Relaxed structures: Sc2CoPt3Si4

In Sc2CoPt3Si4, one Si atom in 16 (site 3 of 3) was replaced by Ga or As. All runs used one cell of 40 atoms, in which the atoms and the lattice relaxed.

Sc2CoPt3Si4 (P-4m2), relaxed in r2SCAN:
{"group": "P-4m2", "cell": {"a": 3.851, "c": 10.451}, "sites": [["Co", "1a", 0, 0, 0], ["Pt", "1b", 0.5, 0.5, 0], ["Pt", "2g", 0, 0.5, 0.6412], ["Sc", "2g", 0, 0.5, 0.2295], ["Si", "1c", 0.5, 0.5, 0.5], ["Si", "1d", 0, 0, 0.5], ["Si", "2g", 0, 0.5, 0.8671]]}

Sc2CoPt3Si4 (P-4m2), relaxed in PBEsol:
{"group": "P-4m2", "cell": {"a": 3.824, "c": 10.471}, "sites": [["Co", "1a", 0, 0, 0], ["Pt", "1b", 0.5, 0.5, 0], ["Pt", "2g", 0, 0.5, 0.6423], ["Sc", "2g", 0, 0.5, 0.2274], ["Si", "1c", 0.5, 0.5, 0.5], ["Si", "1d", 0, 0, 0.5], ["Si", "2g", 0, 0.5, 0.8669]]}

Ga substituting for Si (site 3 of 3) in Sc2CoPt3Si4 (P-4m2), 1 in 16, relaxed in r2SCAN:
40
Lattice="0 7.7303 0 -7.7296 0 0 3.8648 3.8652 10.4414" pbc="T T T"
Co 0 0.007 0.005
Pt -5.8 1.933 0.007
Pt -1.93 1.933 0.007
Co 0 3.858 0.005
Pt -5.819 5.798 0.035
Pt -1.911 5.798 0.035
Co -3.865 0.027 0.052
Co -3.865 3.838 0.052
Si -5.801 3.861 1.388
Si -1.929 3.861 1.388
Si -5.801 7.734 1.388
Si -1.929 7.734 1.388
Sc -3.865 1.933 2.4
Sc 0 1.933 2.415
Sc -3.865 5.798 2.396
Sc 0 5.798 2.405
Pt -5.785 3.878 3.749
Pt -1.944 3.878 3.749
Pt -5.785 7.718 3.749
Pt -1.944 7.718 3.749
Si -5.758 1.933 5.19
Si -1.972 1.933 5.19
Si -3.865 3.866 5.23
Si 0 3.905 5.191
Si -1.934 5.798 5.231
Si 1.934 5.798 5.231
Si -3.865 7.729 5.23
Si 0 7.691 5.191
Pt 0 9.663 6.547
Pt -3.865 5.798 6.705
Pt 0 5.798 6.71
Pt -3.865 9.663 6.711
Sc -1.957 3.881 8.033
Sc 1.957 3.881 8.033
Sc -1.957 7.715 8.033
Sc 1.957 7.715 8.033
Ga 0 9.663 8.992
Si -3.865 5.798 9.071
Si 0 5.798 9.072
Si -3.865 9.663 9.074

Ga substituting for Si (site 3 of 3) in Sc2CoPt3Si4 (P-4m2), 1 in 16, relaxed in PBEsol:
40
Lattice="0 7.6789 0 -7.68 0 0 3.84 3.8395 10.453" pbc="T T T"
Co 0 0.005 0.005
Pt -5.762 1.92 0.007
Pt -1.918 1.92 0.007
Co 0 3.834 0.005
Pt -5.776 5.759 0.033
Pt -1.904 5.759 0.033
Co -3.84 0.024 0.051
Co -3.84 3.816 0.051
Si -5.766 3.835 1.392
Si -1.914 3.835 1.392
Si -5.766 7.683 1.392
Si -1.914 7.683 1.392
Sc -3.84 1.92 2.386
Sc 0 1.92 2.398
Sc -3.84 5.759 2.386
Sc 0 5.759 2.388
Pt -5.746 3.855 3.743
Pt -1.935 3.855 3.743
Pt -5.746 7.664 3.743
Pt -1.935 7.664 3.743
Si -5.719 1.92 5.193
Si -1.961 1.92 5.193
Si -3.84 3.841 5.239
Si 0 3.88 5.192
Si -1.923 5.759 5.24
Si 1.923 5.759 5.24
Si 0 7.639 5.192
Si -3.84 7.677 5.239
Pt 0 9.599 6.559
Pt -3.84 5.759 6.727
Pt 0 5.759 6.726
Pt -3.84 9.599 6.729
Sc -1.947 3.857 8.061
Sc 1.947 3.857 8.061
Sc -1.947 7.661 8.061
Sc 1.947 7.661 8.061
Ga 0 9.599 8.993
Si -3.84 5.759 9.083
Si 0 5.759 9.081
Si -3.84 9.599 9.085

As substituting for Si (site 3 of 3) in Sc2CoPt3Si4 (P-4m2), 1 in 16, relaxed in r2SCAN:
40
Lattice="0 7.6829 0 -7.6896 0 0 3.8448 3.8415 10.5427" pbc="T T T"
Co 0 0.006 -0.001
Co -3.845 3.849 0.024
Co 0 3.835 -0.001
Co -3.845 7.675 0.024
Pt -5.787 5.762 0.06
Pt -1.903 5.762 0.06
Si -5.775 3.825 1.416
Si -1.914 3.825 1.416
Si -5.775 7.699 1.416
Si -1.914 7.699 1.416
Sc -3.845 1.921 2.387
Sc 0 1.921 2.397
Sc -3.845 5.762 2.414
Sc 0 5.762 2.383
Pt -5.751 3.855 3.778
Pt -1.939 3.855 3.778
Pt -5.751 7.669 3.778
Pt -1.939 7.669 3.778
Si -5.723 1.921 5.242
Si -1.966 1.921 5.242
Si 0 3.884 5.235
Si 0 7.64 5.235
Si -3.845 3.841 5.288
Si -1.924 5.762 5.287
Si 1.924 5.762 5.287
Si -3.845 7.684 5.288
Pt 0 9.604 6.608
Pt -3.845 5.762 6.78
Pt 0 5.762 6.784
Pt -3.845 9.604 6.794
Sc -1.948 3.855 8.149
Sc 1.948 3.855 8.149
Sc -1.948 7.67 8.149
Sc 1.948 7.67 8.149
As 0 9.604 9.048
Si -3.845 5.762 9.147
Si 0 5.762 9.145
Si -3.845 9.604 9.159
Pt -1.918 5.762 10.54
Pt 1.918 5.762 10.54

As substituting for Si (site 3 of 3) in Sc2CoPt3Si4 (P-4m2), 1 in 16, relaxed in PBEsol:
40
Lattice="0 7.634 0 -7.636 0 0 3.818 3.817 10.5487" pbc="T T T"
Co 0 0.006 0.001
Co -3.818 3.827 0.015
Co 0 3.811 0.001
Co -3.818 7.624 0.015
Pt -5.748 5.725 0.056
Pt -1.888 5.725 0.056
Si -5.734 3.801 1.417
Si -1.902 3.801 1.417
Si -5.734 7.65 1.417
Si -1.902 7.65 1.417
Sc -3.818 1.908 2.376
Sc 0 1.908 2.386
Sc -3.818 5.725 2.393
Sc 0 5.725 2.375
Pt -5.71 3.83 3.77
Pt -1.926 3.83 3.77
Pt -5.71 7.621 3.77
Pt -1.926 7.621 3.77
Si -5.687 1.908 5.245
Si -1.949 1.908 5.245
Si 0 3.855 5.24
Si 0 7.596 5.24
Si -3.818 3.817 5.293
Si -1.912 5.725 5.29
Si 1.912 5.725 5.29
Si -3.818 7.634 5.293
Pt 0 9.542 6.636
Pt -3.818 5.725 6.794
Pt 0 5.725 6.794
Pt -3.818 9.542 6.804
Sc -1.928 3.827 8.171
Sc 1.928 3.827 8.171
Sc -1.928 7.624 8.171
Sc 1.928 7.624 8.171
Si 0 5.725 9.146
As 0 9.542 9.061
Si -3.818 5.725 9.151
Si -3.818 9.542 9.159
Pt -1.904 5.725 10.546
Pt 1.904 5.725 10.546
